Relaxed structures: Bi2TaNbO8

In Bi2TaNbO8, every Bi atom was replaced by Sc or Ga. Each began in the structure of Bi2TaNbO8, and the atoms and the lattice relaxed within its symmetry.

Bi2TaNbO8 (P2), relaxed in mBEEF (VASP):
{"group": "P2", "cell": {"a": 5.232, "b": 5.778, "c": 5.36, "beta": 94.93}, "sites": [["Bi", "1a", 0, 0.7831, 0], ["Bi", "1b", 0, 0.2106, 0.5], ["Nb", "1c", 0.5, 0.319, 0], ["O", "2e", 0.2524, 0.1112, 0.8654], ["O", "2e", 0.2528, 0.8912, 0.3642], ["O", "2e", 0.2894, 0.5825, 0.7718], ["O", "2e", 0.2918, 0.4198, 0.273], ["Ta", "1d", 0.5, 0.6777, 0.5]]}

Bi2TaNbO8 (P2), relaxed in HSE06 (our DFT code):
{"group": "P2", "cell": {"a": 5.255, "b": 5.656, "c": 5.378, "beta": 96.41}, "sites": [["Bi", "1a", 0, 0.7817, 0], ["Bi", "1b", 0, 0.2114, 0.5], ["Nb", "1c", 0.5, 0.3215, 0], ["O", "2e", 0.2497, 0.8981, 0.3671], ["O", "2e", 0.2507, 0.1045, 0.8683], ["O", "2e", 0.2884, 0.5774, 0.766], ["O", "2e", 0.29, 0.425, 0.2661], ["Ta", "1d", 0.5, 0.6755, 0.5]]}

Bi2TaNbO8 (P2), relaxed in HSEsol+SOC (our DFT code):
{"group": "P2", "cell": {"a": 5.24, "b": 5.568, "c": 5.345, "beta": 96.92}, "sites": [["Bi", "1a", 0, 0.781, 0], ["Bi", "1b", 0, 0.2131, 0.5], ["Nb", "1c", 0.5, 0.3215, 0], ["O", "2e", 0.2491, 0.9027, 0.3673], ["O", "2e", 0.2498, 0.0995, 0.8685], ["O", "2e", 0.2874, 0.574, 0.7623], ["O", "2e", 0.2887, 0.4281, 0.2623], ["Ta", "1d", 0.5, 0.6757, 0.5]]}

Sc2TaNbO8 (P2), relaxed in r2SCAN (our DFT code):
{"group": "P2", "cell": {"a": 4.814, "b": 5.689, "c": 5.103, "beta": 91.26}, "sites": [["Nb", "1c", 0.5, 0.3176, 0], ["O", "2e", 0.2353, 0.1161, 0.844], ["O", "2e", 0.2364, 0.8856, 0.3435], ["O", "2e", 0.2812, 0.6075, 0.8131], ["O", "2e", 0.2828, 0.3943, 0.3141], ["Sc", "1a", 0, 0.8186, 0], ["Sc", "1b", 0, 0.1777, 0.5], ["Ta", "1d", 0.5, 0.6788, 0.5]]}

Sc2TaNbO8 (P2), relaxed in HSE06 (our DFT code):
{"group": "P2", "cell": {"a": 4.804, "b": 5.682, "c": 5.097, "beta": 91.33}, "sites": [["Nb", "1c", 0.5, 0.3191, 0], ["O", "2e", 0.2355, 0.8842, 0.3444], ["O", "2e", 0.2358, 0.1181, 0.8453], ["O", "2e", 0.2823, 0.6079, 0.814], ["O", "2e", 0.2841, 0.3935, 0.314], ["Sc", "1a", 0, 0.8199, 0], ["Sc", "1b", 0, 0.1764, 0.5], ["Ta", "1d", 0.5, 0.6771, 0.5]]}

Ga2TaNbO8 (P2), relaxed in mBEEF (VASP):
{"group": "P2", "cell": {"a": 4.597, "b": 5.606, "c": 4.965, "beta": 90.53}, "sites": [["Ga", "1a", 0, 0.8381, 0], ["Ga", "1b", 0, 0.1687, 0.5], ["Nb", "1d", 0.5, 0.6848, 0.5], ["O", "2e", 0.2287, 0.8827, 0.6692], ["O", "2e", 0.2302, 0.1143, 0.17], ["O", "2e", 0.2723, 0.3836, 0.672], ["O", "2e", 0.2744, 0.6135, 0.1713], ["Ta", "1c", 0.5, 0.3202, 0]]}

Ga2TaNbO8 (P2), relaxed in HSEsol+SOC (our DFT code):
{"group": "P2", "cell": {"a": 4.571, "b": 5.521, "c": 4.918, "beta": 90.7}, "sites": [["Ga", "1a", 0, 0.8377, 0], ["Ga", "1b", 0, 0.1659, 0.5], ["Nb", "1d", 0.5, 0.6846, 0.5], ["O", "2e", 0.2285, 0.8849, 0.6713], ["O", "2e", 0.2291, 0.1123, 0.1718], ["O", "2e", 0.2719, 0.3862, 0.6698], ["O", "2e", 0.273, 0.6125, 0.1699], ["Ta", "1c", 0.5, 0.3199, 0]]}
